Computed properties of Pd2Au5AgHg (P-1)

This crystal was built from Pd2Au5Ag2 (C2/m) by replacing 50% of the Ag by Hg in an ordered pattern, then rearranging the Hg and Ag atoms into a pattern of space group P-1.

The geometry is from r2SCAN (VASP, 450 eV cutoff) under symmetry constraints. Values from PBEsol (VASP) and the machine-learned potential PET-MAD-S 1.6 follow a separate relaxation.

Computing times, on virtual CPUs of a shared Intel Xeon server
Method | k-points | One run
r2SCAN (VASP) | 7×5×4 | not given
r2SCAN (GPAW) | 7×5×4 | 23 min on 8 CPUs
PBEsol (VASP) | 7×5×4 | not given
r2SCAN-L (VASP) | 7×5×4 | not given
PET-MAD-S 1.6 | n/a | under 1 s on 1 CPU
One run is the wall time to compute the 18-atom cell from scratch, at fixed geometry with those k-points, plus any analysis of its bands, orbitals and charges, which differs between methods.

The density of states is a broadened average over interpolated bands, and can be 20% or more from the value at the Fermi level itself. The k-mesh alone can make changes of about 3% in the density of states, so its trend here is hardly resolved.

The crystal is triclinic, P-1 (No. 2), with a = 5.035 Å, b = 7.655 Å, c = 8.729 Å, α = 71.6°, β = 85.0°, γ = 76.9°. Its sites are Pd 2i (0.058, 0.389, 0.891), 2i (0.443, 0.111, 0.110); Hg 2i (0.173, 0.167, 0.673); Ag 2i (0.333, 0.335, 0.328); Au 1e (1/2, 1/2, 0), 1a (0, 0, 0), 2i (0.224, 0.558, 0.558), 2i (0.724, 0.052, 0.558), 2i (0.388, 0.721, 0.213), 2i (0.892, 0.229, 0.214).

At 0 K, PET-MAD-S 1.6 finds no imaginary vibration in a supercell of 36 atoms.

Formation energy (eV/atom): r2SCAN gives −0.077, PBEsol gives −0.074, PET-MAD-S 1.6 gives −0.061
Volume per atom (Å³): r2SCAN gives 17.27, PBEsol gives 16.68, PET-MAD-S 1.6 gives 17.46
Bulk modulus (GPa): PET-MAD-S 1.6 gives 116
Density of states within 0.4 eV of E_F (states/eV per atom): r2SCAN gives 0.32, PBEsol gives 0.34

It has no band gap in r2SCAN, and the states at the Fermi level are mainly Pd d and Au d.